NaTlBa2Br6 (R3)

This crystal was modelled from KTlPb2Br6 (R3) by replacing Pb by Ba, then replacing K by Na.

Method
We optimised the atoms and lattice with plane-wave r2SCAN in our DFT code, keeping the symmetry. We then ran the hybrid HSE06 (VASP) on the result. For comparison we relaxed it with PBEsol (our DFT code).

Computing times, on virtual CPUs of a shared AMD EPYC server
Method | k-points | One run
r2SCAN (our DFT code) | 4×4×4 | 64 s on 1 CPU
PBEsol (our DFT code) | 4×4×4 | 24 s on 1 CPU
LAK (VASP) | 4×4×4 | not given
r2SCAN-L (VASP) | 4×4×4 | not given
SOGGA11-X (VASP) | 2×2×2 | not given
HSE06 (VASP) | 2×2×2 | not given
HSE06+BSE (VASP) | 3×3×3 | not given
One run is the wall time to compute the 10-atom cell from scratch, at fixed geometry with those k-points, plus any analysis of its bands, orbitals and charges, which differs between methods. The time of a method with +BSE in its name includes its semilocal bands and screening, but not the run whose gap it borrows.

Spin-orbit coupling is left out of the properties listed below, though the crystal holds Tl. The formation energy's elemental references include the Br2 molecule.

Structure
The crystal is trigonal (R3). Its primitive cell in extended XYZ format, in Å:
10
Lattice="4.0425 2.334 7.0692 -4.0425 2.334 7.0692 0 -4.6679 7.0692" pbc="T T T"
Na 0 0 0.327
Br -2.922 0.325 9.407
Br 1.743 2.368 9.407
Br 1.179 -2.693 9.407
Br -1.412 -2.096 13.041
Br -1.11 2.271 13.041
Br 2.521 -0.175 13.041
Tl 0 0 10.771
Ba 0 0 15.107
Ba 0 0 4.641

Properties
Band gap (eV): r2SCAN gives 4.53, HSE06 gives 5.01, PBEsol gives 4.00
Formation energy (eV/atom): r2SCAN gives −2.126, PBEsol gives −1.889
Volume per atom (Å³): r2SCAN gives 40.02, PBEsol gives 38.48
Mean static permittivity: r2SCAN gives 7.3, PBEsol gives 7.7
Bulk modulus (GPa): PBEsol gives 16

In r2SCAN the gap is direct; the valence edge is mainly Br p and Tl s. SOGGA11-X typically makes a semiconductor's gap 1.6 eV too wide. The hybrid SOGGA11-X in the program VASP disagrees on the band gap, giving 6.39 eV. Excitons were added by the Bethe-Salpeter equation (HSE06+BSE, in VASP), on PBEsol bands moved rigidly to the gap of HSE06. In tests, such excitons' binding energies lay up to 35% above those of published calculations. The ions are held still. In a polar crystal their screening weakens the real binding, at times severalfold if it is well under 1 eV. The equation's k-mesh and limited bands can put its refractive index 5% off, or 10% near the absorption edge. HSE06's gap is often 1 to 3 eV too narrow in a wide-gap crystal, and about 1 eV in a thin film, which puts the excitons too low by as much, and an index up to 15% too high. In HSE06+BSE, the lowest direct exciton's binding energy is 0.93 eV, the lowest bright exciton's energy is 4.08 eV and the mean refractive index at 589 nm is 2.04. The binding energy counts from the smallest direct gap, and that exciton is bright.

Stability
At 0 K, r2SCAN finds no imaginary vibration at the zone centre.